Computed properties of Ru2NiPtSi2 (P4/mmm)

This crystal was modelled from Ru2NiGeSi2 (P4/mmm; itself made from RuSi by substitution) by replacing Ge by Pt.

Our DFT code relaxed the cell in r2SCAN, with our DFT code's soft PAW datasets, plane waves to 500 eV, Gaussian smearing of 0.1 eV. A copy was also relaxed with the hybrid HSE06 (our DFT code) and PBEsol (our DFT code).

Computing times, on virtual CPUs of a shared AMD EPYC server
Method | k-points | One run
r2SCAN (our DFT code) | 13×13×5 | 38 s on 1 CPU
r2SCAN (VASP) | 13×13×5 | not given
PBEsol (our DFT code) | 13×13×5 | 32 s on 1 CPU
rMS-RPBEl (VASP) | 13×13×5 | not given
LAK (VASP) | 13×13×5 | not given
HSE06 (our DFT code) | 11×11×4 | 52 s on 4 CPUs
RPA@r2SCAN (VASP) | n/a | not given
One run is the wall time to compute the 6-atom cell from scratch, at fixed geometry with those k-points, plus any analysis of its bands, orbitals and charges, which differs between methods. The RPA's time for a cell covers about twenty starts of its program, on the primitive cell and several k-meshes, which count as one run.

The properties listed below are for a state with no moment on Ni. HSE06 tends to make a metal's bands too wide and its moments too large, so a GGA is often nearer to measurement. The density of states is a broadened average over interpolated bands, and can be 20% or more from the value at the Fermi level itself.

data_Ru2NiPtSi2
_symmetry_space_group_name_H-M 'P4/mmm'
_symmetry_Int_Tables_number 123
_cell_length_a 2.885
_cell_length_b 2.885
_cell_length_c 9.162
_cell_angle_alpha 90
_cell_angle_beta 90
_cell_angle_gamma 90
loop_
_atom_site_label
_atom_site_fract_x
_atom_site_fract_y
_atom_site_fract_z
Si1 0.5 0.5 0.1487
Ni1 0 0 0
Pt1 0.5 0.5 0.5
Ru1 0 0 0.2866

At 0 K, PBEsol finds no imaginary vibration at the zone centre. The RPA's numerical error is about 5 meV per atom in a crystal with a clear gap and 15 in one without, or at times three times that, so it doesn't resolve smaller differences. Its formation energies count from magnetic elements whose own energies can be 0.1 to 0.2 eV per atom off. In RPA@r2SCAN (VASP), at the r2SCAN geometry, this crystal's formation energy from the elements is −0.251 eV/atom.

Property | r2SCAN | HSE06 | PBEsol
Formation energy (eV/atom) | −0.326 | −0.412 | −0.374
Volume per atom (Å³) | 12.71 | 12.62 | 12.60
Bulk modulus (GPa) | 241 | 240 | 246
Density of states at E_F (states/eV per atom) | 0.75 | 0.43 | 0.82
Shear modulus (GPa) | 101 | 99 | 102
Debye temperature from elasticity (K) | 430 | 425 | 431

It has no band gap in r2SCAN, and the states at the Fermi level are mainly Ru d and Pt d. It has none in HSE06 either. The machine-learned potential SevenNet-l3i5 disagrees on the shear modulus, giving 53 GPa.